Relaxed structures: CuScO2

In CuScO2, every Sc atom was replaced by Ga or In. Each began in the structure of CuScO2, and the atoms and the lattice relaxed within its symmetry.

CuInO2 (P-6m2), spin-polarized, unstable to distortion according to a learned potential, relaxed in PBEsol (VASP):
{"group": "P-6m2", "cell": {"a": 3.735, "c": 4.366}, "sites": [["Cu", "1f", "2/3", "1/3", 0.5], ["In", "1a", 0, 0, 0], ["O", "1b", 0, 0, 0.5], ["O", "1e", "2/3", "1/3", 0]]}

CuInO2 (P-6m2), held on the lattice of CuScO2, spin-polarized, relaxed in PBEsol (VASP):
{"group": "P-6m2", "cell": {"a": 3.623, "c": 4.235}, "sites": [["Cu", "1f", "2/3", "1/3", 0.5], ["In", "1a", 0, 0, 0], ["O", "1b", 0, 0, 0.5], ["O", "1e", "2/3", "1/3", 0]]}
